Relaxed structures: YZrF6

A uniaxial stress strained YZrF6 along [110]. Positive strain is tensile. The atoms and the rest of the lattice relaxed, so that the only stress is the imposed one.

YZrF6 (Fm-3m), relaxed in r2SCAN+rVV10 (our DFT code):
{"group": "Fm-3m", "cell": {"a": 8.547}, "sites": [["F", "24e", 0, 0, 0.2553], ["Y", "4a", 0, 0, 0], ["Zr", "4b", 0, 0, 0.5]]}

YZrF6 (Fm-3m), relaxed in vdW-DF-cx (SIESTA):
{"group": "Fm-3m", "cell": {"a": 8.552}, "sites": [["F", "24e", 0, 0, 0.255], ["Y", "4a", 0, 0, 0], ["Zr", "4b", 0, 0, 0.5]]}

YZrF6 (Fm-3m), +0.5% uniaxial strain along [110], relaxed in r2SCAN (our DFT code):
{"group": "Immm", "cell": {"a": 6.028, "b": 6.09, "c": 8.569}, "sites": [["F", "4i", 0, 0, 0.2552], ["F", "8n", 0.2444, 0.2453, 0.5], ["Y", "2a", 0, 0, 0], ["Zr", "2c", 0, 0, 0.5]]}

YZrF6 (Fm-3m), +0.5% uniaxial strain along [110], relaxed in PBEsol (our DFT code):
{"group": "Immm", "cell": {"a": 6.001, "b": 6.061, "c": 8.529}, "sites": [["F", "4i", 0, 0, 0.2554], ["F", "8n", 0.2443, 0.2448, 0.5], ["Y", "2a", 0, 0, 0], ["Zr", "2c", 0, 0, 0.5]]}

YZrF6 (Fm-3m), +0.5% uniaxial strain along [110], relaxed in r2SCAN+rVV10 (our DFT code):
{"group": "Immm", "cell": {"a": 6.011, "b": 6.074, "c": 8.547}, "sites": [["F", "4i", 0, 0, 0.2553], ["F", "8n", 0.2442, 0.2452, 0.5], ["Y", "2a", 0, 0, 0], ["Zr", "2c", 0, 0, 0.5]]}

YZrF6 (Fm-3m), +1% uniaxial strain along [110], relaxed in r2SCAN (our DFT code):
{"group": "Immm", "cell": {"a": 5.995, "b": 6.12, "c": 8.569}, "sites": [["F", "4i", 0, 0, 0.2552], ["F", "8n", 0.244, 0.2457, 0.5], ["Y", "2a", 0, 0, 0], ["Zr", "2c", 0, 0, 0.5]]}

YZrF6 (Fm-3m), +1% uniaxial strain along [110], relaxed in PBEsol (our DFT code):
{"group": "Immm", "cell": {"a": 5.971, "b": 6.091, "c": 8.529}, "sites": [["F", "4i", 0, 0, 0.2555], ["F", "8n", 0.2441, 0.245, 0.5], ["Y", "2a", 0, 0, 0], ["Zr", "2c", 0, 0, 0.5]]}

YZrF6 (Fm-3m), +1% uniaxial strain along [110], relaxed in r2SCAN+rVV10 (our DFT code):
{"group": "Immm", "cell": {"a": 5.977, "b": 6.104, "c": 8.547}, "sites": [["F", "4i", 0, 0, 0.2553], ["F", "8n", 0.2437, 0.2458, 0.5], ["Y", "2a", 0, 0, 0], ["Zr", "2c", 0, 0, 0.5]]}

YZrF6 (Fm-3m), +1% uniaxial strain along [110], relaxed in HSE06 (our DFT code):
{"group": "Immm", "cell": {"a": 5.986, "b": 6.114, "c": 8.594}, "sites": [["F", "4i", 0, 0, 0.252], ["F", "8n", 0.2397, 0.2496, 0.5], ["Y", "2a", 0, 0, 0], ["Zr", "2c", 0, 0, 0.5]]}

YZrF6 (Fm-3m), +1.5% uniaxial strain along [110], relaxed in r2SCAN (our DFT code):
{"group": "Immm", "cell": {"a": 5.963, "b": 6.15, "c": 8.568}, "sites": [["F", "4i", 0, 0, 0.2553], ["F", "8n", 0.2436, 0.2461, 0.5], ["Y", "2a", 0, 0, 0], ["Zr", "2c", 0, 0, 0.5]]}

YZrF6 (Fm-3m), +1.5% uniaxial strain along [110], relaxed in PBEsol (our DFT code):
{"group": "Immm", "cell": {"a": 5.94, "b": 6.122, "c": 8.528}, "sites": [["F", "4i", 0, 0, 0.2555], ["F", "8n", 0.244, 0.2451, 0.5], ["Y", "2a", 0, 0, 0], ["Zr", "2c", 0, 0, 0.5]]}

YZrF6 (Fm-3m), +1.5% uniaxial strain along [110], relaxed in r2SCAN+rVV10 (our DFT code):
{"group": "Immm", "cell": {"a": 5.943, "b": 6.134, "c": 8.546}, "sites": [["F", "4i", 0, 0, 0.2554], ["F", "8n", 0.2431, 0.2463, 0.5], ["Y", "2a", 0, 0, 0], ["Zr", "2c", 0, 0, 0.5]]}

YZrF6 (Fm-3m), +1.5% uniaxial strain along [110], relaxed in HSE06 (our DFT code):
{"group": "Immm", "cell": {"a": 5.973, "b": 6.144, "c": 8.551}, "sites": [["F", "4i", 0, 0, 0.2586], ["F", "8n", 0.243, 0.2528, 0.5], ["Y", "2a", 0, 0, 0], ["Zr", "2c", 0, 0, 0.5]]}

YZrF6 (Fm-3m), +1.5% uniaxial strain along [110], relaxed in vdW-DF-cx (SIESTA):
{"group": "Immm", "cell": {"a": 5.954, "b": 6.138, "c": 8.551}, "sites": [["F", "4i", 0, 0, 0.255], ["F", "8n", 0.2442, 0.2458, 0.5], ["Y", "2a", 0, 0, 0], ["Zr", "2c", 0, 0, 0.5]]}

YZrF6 (Fm-3m), +1.5% uniaxial strain along [110], other dimensions held, relaxed in r2SCAN (our DFT code):
{"group": "Immm", "cell": {"a": 6.06, "b": 6.15, "c": 8.57}, "sites": [["F", "4i", 0, 0, 0.2552], ["F", "8n", 0.2441, 0.2452, 0.5], ["Y", "2a", 0, 0, 0], ["Zr", "2c", 0, 0, 0.5]]}

YZrF6 (Fm-3m), +1.5% uniaxial strain along [110], other dimensions held, relaxed in PBEsol (our DFT code):
{"group": "Immm", "cell": {"a": 6.031, "b": 6.122, "c": 8.529}, "sites": [["F", "4i", 0, 0, 0.2554], ["F", "8n", 0.244, 0.2446, 0.5], ["Y", "2a", 0, 0, 0], ["Zr", "2c", 0, 0, 0.5]]}

YZrF6 (Fm-3m), +1.5% uniaxial strain along [110], other dimensions held, relaxed in r2SCAN+rVV10 (our DFT code):
{"group": "Immm", "cell": {"a": 6.044, "b": 6.134, "c": 8.547}, "sites": [["F", "4i", 0, 0, 0.2553], ["F", "8n", 0.2439, 0.2453, 0.5], ["Y", "2a", 0, 0, 0], ["Zr", "2c", 0, 0, 0.5]]}

YZrF6 (Fm-3m), +1.5% uniaxial strain along [110], other dimensions held, relaxed in HSE06 (our DFT code):
{"group": "Immm", "cell": {"a": 6.053, "b": 6.144, "c": 8.561}, "sites": [["F", "4i", 0, 0, 0.2519], ["F", "8n", 0.2395, 0.2494, 0.5], ["Y", "2a", 0, 0, 0], ["Zr", "2c", 0, 0, 0.5]]}
